Crystal record: NaSbBr2Cl2 (P2/m)

This crystal was modelled from NaSbCl4 (C2/m; itself made from MgCl2 by substitution) by rearranging the Na and Sb atoms into a pattern of space group P2/m, then making a 2 + 2 superlattice of Cl and Br (001) planes (on the ordered crystal's own axes).

Structure relaxed by PBE+D3(BJ) in the program VASP. Also run on that structure: the hybrid HSE06@PBE (GPAW). Relaxed separately: the machine-learned potential MACE-MPA-0+D3(BJ).

Computing times, on virtual CPUs of a shared server
Method | k-points | One run
PBE+D3(BJ) (VASP) | 7×4×2 | not given
HSE06@PBE (GPAW) | 4×3×1 | 85 s on 4 CPUs
MACE-MPA-0+D3(BJ) | n/a | under 1 s on 1 CPU
One run is the wall time to compute the 12-atom cell from scratch, at fixed geometry with those k-points, plus any analysis of its bands, orbitals and charges, which differs between methods.

A machine-learned potential finds that this structure, once disturbed, distorts and gains at least 13 meV per atom. The formation energy's elemental references include the Br2 molecule.

The crystal is monoclinic (P2/m). Its primitive cell in POSCAR format:
NaSbBr2Cl2
1.0
0 -4.0508 0
-6.5514 0 -0.0751
-1.2497 0 -13.3477
Na Sb Br Cl
2 2 4 4
Direct
0 0.0192 0.0111
0 0.4808 0.4889
0.5 0.25 0.75
0.5 0.75 0.25
0 0.408 0.8714
0.5 0.6125 0.6233
0 0.092 0.6286
0.5 0.8875 0.8767
0 0.8754 0.366
0.5 0.1034 0.1393
0 0.6246 0.134
0.5 0.3966 0.3607

Method | Band gap (eV) | Formation energy (eV/atom) | Volume per atom (Å³) | Bulk modulus (GPa)
PBE+D3(BJ) | 1.58 | −1.198 | 29.49 | n/a
HSE06@PBE | 2.33 | n/a | n/a | n/a
MACE-MPA-0+D3(BJ) | n/a | −1.282 | 30.34 | 12

In PBE+D3(BJ) the gap is indirect; the valence edge is mainly Br p; the conduction edge is mainly Sb p.

At 0 K, MACE-MPA-0+D3(BJ) finds it unstable, with imaginary vibration at the zone centre (down to 95i cm⁻¹).